Relaxed structures: AuCu

One point defect at a time was put into AuCu: Cu vacancy; Au-on-Cu antisite; H interstitial. The perfect cell has 36 atoms. Its lattice was held, and the atoms relaxed.

AuCu (P-6m2), relaxed in PBE:
{"group": "P-6m2", "cell": {"a": 2.859, "c": 4.334}, "sites": [["Au", "1d", "1/3", "2/3", 0.5], ["Cu", "1a", 0, 0, 0]]}

A neutral Cu vacancy in AuCu (P-6m2), 36-atom cell, relaxed in PBE:
{"group": "P-6m2", "cell": {"a": 8.578, "c": 8.667}, "sites": [["Au", "6n", 0.1101, 0.2202, 0.2456], ["Au", "6n", 0.111, 0.5555, 0.2545], ["Au", "6n", 0.4427, 0.2213, 0.2471], ["Cu", "1b", 0, 0, 0.5], ["Cu", "1c", "1/3", "2/3", 0], ["Cu", "1d", "1/3", "2/3", 0.5], ["Cu", "1e", "2/3", "1/3", 0], ["Cu", "1f", "2/3", "1/3", 0.5], ["Cu", "6l", 0.0049, 0.3444, 0], ["Cu", "6m", 0.333, 0.0049, 0.5]]}

A neutral Au-on-Cu antisite in AuCu (P-6m2), 36-atom cell, relaxed in PBE:
{"group": "P-6m2", "cell": {"a": 8.578, "c": 8.667}, "sites": [["Au", "1a", 0, 0, 0], ["Au", "6n", 0.1114, 0.5557, 0.2488], ["Au", "6n", 0.1132, 0.2264, 0.2628], ["Au", "6n", 0.4443, 0.2221, 0.2463], ["Cu", "1b", 0, 0, 0.5], ["Cu", "1c", "1/3", "2/3", 0], ["Cu", "1d", "1/3", "2/3", 0.5], ["Cu", "1e", "2/3", "1/3", 0], ["Cu", "1f", "2/3", "1/3", 0.5], ["Cu", "6l", 0.0044, 0.3352, 0], ["Cu", "6m", 0.3461, 0.0085, 0.5]]}

A neutral H interstitial in AuCu (P-6m2), 36-atom cell, relaxed in PBE:
{"group": "P3m1", "cell": {"a": 8.578, "c": 8.667}, "sites": [["Au", "1a", 0, 0, 0.2512], ["Au", "1a", 0, 0, 0.754], ["Au", "1b", "1/3", "2/3", 0.2526], ["Au", "1b", "1/3", "2/3", 0.7529], ["Au", "1c", "2/3", "1/3", 0.2531], ["Au", "1c", "2/3", "1/3", 0.7521], ["Au", "6e", 0.3338, 0.0007, 0.2546], ["Au", "6e", 0.3338, 0.0007, 0.7507], ["Cu", "3d", 0.2134, 0.4267, 0.0025], ["Cu", "3d", 0.2196, 0.1098, 0.5027], ["Cu", "3d", 0.2241, 0.4482, 0.5026], ["Cu", "3d", 0.225, 0.1125, 0.0026], ["Cu", "3d", 0.556, 0.1119, 0.5026], ["Cu", "3d", 0.5569, 0.1139, 0.0026], ["H", "1b", "1/3", "2/3", 0.0066]]}
